Relaxed structures: Mg2ScAs2

Biaxial strain was applied to Mg2ScAs2 in the (10-10) plane. Positive strain is tensile. Indices refer to the conventional cell of the ordered crystal (P-3m1). The atoms and the rest of the lattice relaxed, so that the only stress is the imposed one.

Mg2ScAs2 (P-3m1), relaxed in r2SCAN+D3(BJ):
{"group": "P-3m1", "cell": {"a": 4.217, "c": 6.611}, "sites": [["As", "2d", "1/3", "2/3", 0.767], ["Mg", "2d", "1/3", "2/3", 0.3556], ["Sc", "1a", 0, 0, 0]]}

Mg2ScAs2 (P-3m1), relaxed in rVV10:
{"group": "P-3m1", "cell": {"a": 4.294, "c": 6.697}, "sites": [["As", "2d", "1/3", "2/3", 0.7673], ["Mg", "2d", "1/3", "2/3", 0.3547], ["Sc", "1a", 0, 0, 0]]}

Mg2ScAs2 (P-3m1), relaxed in r2SCAN+D3(BJ)-ATM:
{"group": "P-3m1", "cell": {"a": 4.224, "c": 6.626}, "sites": [["As", "2d", "1/3", "2/3", 0.7668], ["Mg", "2d", "1/3", "2/3", 0.3555], ["Sc", "1a", 0, 0, 0]]}

Mg2ScAs2 (P-3m1), relaxed in HSE06+D3(BJ):
{"group": "P-3m1", "cell": {"a": 4.164, "c": 6.519}, "sites": [["As", "2d", "1/3", "2/3", 0.7698], ["Mg", "2d", "1/3", "2/3", 0.357], ["Sc", "1a", 0, 0, 0]]}

Mg2ScAs2 (P-3m1), -1% biaxial strain in the (10-10) plane, relaxed in r2SCAN+D3(BJ):
{"group": "C2/m", "cell": {"a": 7.365, "b": 4.175, "c": 6.544, "beta": 90.05}, "sites": [["As", "4i", 0.1661, 0.5, 0.7673], ["Mg", "4i", 0.1649, 0.5, 0.355], ["Sc", "2a", 0, 0, 0]]}

Mg2ScAs2 (P-3m1), -1% biaxial strain in the (10-10) plane, relaxed in rVV10:
{"group": "C2/m", "cell": {"a": 7.506, "b": 4.251, "c": 6.63, "beta": 90.05}, "sites": [["As", "4i", 0.1661, 0.5, 0.7676], ["Mg", "4i", 0.1648, 0.5, 0.354], ["Sc", "2a", 0, 0, 0]]}

Mg2ScAs2 (P-3m1), -1% biaxial strain in the (10-10) plane, relaxed in HSE06+D3(BJ):
{"group": "C2/m", "cell": {"a": 7.289, "b": 4.123, "c": 6.452, "beta": 90.08}, "sites": [["As", "4i", 0.1662, 0.5, 0.7699], ["Mg", "4i", 0.1642, 0.5, 0.3562], ["Sc", "2a", 0, 0, 0]]}

Mg2ScAs2 (P-3m1), -2% biaxial strain in the (10-10) plane, relaxed in r2SCAN+D3(BJ):
{"group": "C2/m", "cell": {"a": 7.428, "b": 4.133, "c": 6.478, "beta": 90.09}, "sites": [["As", "4i", 0.1655, 0.5, 0.7677], ["Mg", "4i", 0.1631, 0.5, 0.3543], ["Sc", "2a", 0, 0, 0]]}

Mg2ScAs2 (P-3m1), -2% biaxial strain in the (10-10) plane, relaxed in rVV10:
{"group": "C2/m", "cell": {"a": 7.579, "b": 4.208, "c": 6.563, "beta": 90.09}, "sites": [["As", "4i", 0.1654, 0.5, 0.7678], ["Mg", "4i", 0.1629, 0.5, 0.3532], ["Sc", "2a", 0, 0, 0]]}

Mg2ScAs2 (P-3m1), -2% biaxial strain in the (10-10) plane, relaxed in HSE06+D3(BJ):
{"group": "C2/m", "cell": {"a": 7.367, "b": 4.081, "c": 6.387, "beta": 90.12}, "sites": [["As", "4i", 0.1657, 0.5, 0.7702], ["Mg", "4i", 0.1619, 0.5, 0.3552], ["Sc", "2a", 0, 0, 0]]}

Mg2ScAs2 (P-3m1), -3% biaxial strain in the (10-10) plane, relaxed in r2SCAN+D3(BJ):
{"group": "C2/m", "cell": {"a": 7.499, "b": 4.091, "c": 6.412, "beta": 90.14}, "sites": [["As", "4i", 0.1649, 0.5, 0.768], ["Mg", "4i", 0.1613, 0.5, 0.3534], ["Sc", "2a", 0, 0, 0]]}

Mg2ScAs2 (P-3m1), -3% biaxial strain in the (10-10) plane, relaxed in rVV10:
{"group": "C2/m", "cell": {"a": 7.669, "b": 4.165, "c": 6.496, "beta": 90.12}, "sites": [["As", "4i", 0.1647, 0.5, 0.7682], ["Mg", "4i", 0.1609, 0.5, 0.3521], ["Sc", "2a", 0, 0, 0]]}

Mg2ScAs2 (P-3m1), -3% biaxial strain in the (10-10) plane, relaxed in r2SCAN+D3(BJ)-ATM:
{"group": "C2/m", "cell": {"a": 7.512, "b": 4.097, "c": 6.427, "beta": 90.12}, "sites": [["As", "4i", 0.1648, 0.5, 0.7678], ["Mg", "4i", 0.1613, 0.5, 0.3534], ["Sc", "2a", 0, 0, 0]]}

Mg2ScAs2 (P-3m1), -3% biaxial strain in the (10-10) plane, relaxed in HSE06+D3(BJ):
{"group": "C2/m", "cell": {"a": 7.444, "b": 4.04, "c": 6.322, "beta": 90.14}, "sites": [["As", "4i", 0.1652, 0.5, 0.7704], ["Mg", "4i", 0.1597, 0.5, 0.3542], ["Sc", "2a", 0, 0, 0]]}

Mg2ScAs2 (P-3m1), -3% biaxial strain in the (10-10) plane, other dimensions held, relaxed in r2SCAN+D3(BJ):
{"group": "C2/m", "cell": {"a": 7.305, "b": 4.091, "c": 6.412, "beta": 90.0}, "sites": [["As", "4i", 0.166, 0.5, 0.7686], ["Mg", "4i", 0.1633, 0.5, 0.3553], ["Sc", "2a", 0, 0, 0]]}

Mg2ScAs2 (P-3m1), -3% biaxial strain in the (10-10) plane, other dimensions held, relaxed in rVV10:
{"group": "C2/m", "cell": {"a": 7.438, "b": 4.165, "c": 6.496, "beta": 90.0}, "sites": [["As", "4i", 0.166, 0.5, 0.7688], ["Mg", "4i", 0.1633, 0.5, 0.3544], ["Sc", "2a", 0, 0, 0]]}

Mg2ScAs2 (P-3m1), -3% biaxial strain in the (10-10) plane, other dimensions held, relaxed in HSE06+D3(BJ):
{"group": "C2/m", "cell": {"a": 7.213, "b": 4.04, "c": 6.322, "beta": 90.0}, "sites": [["As", "4i", 0.1662, 0.5, 0.7712], ["Mg", "4i", 0.1627, 0.5, 0.3568], ["Sc", "2a", 0, 0, 0]]}
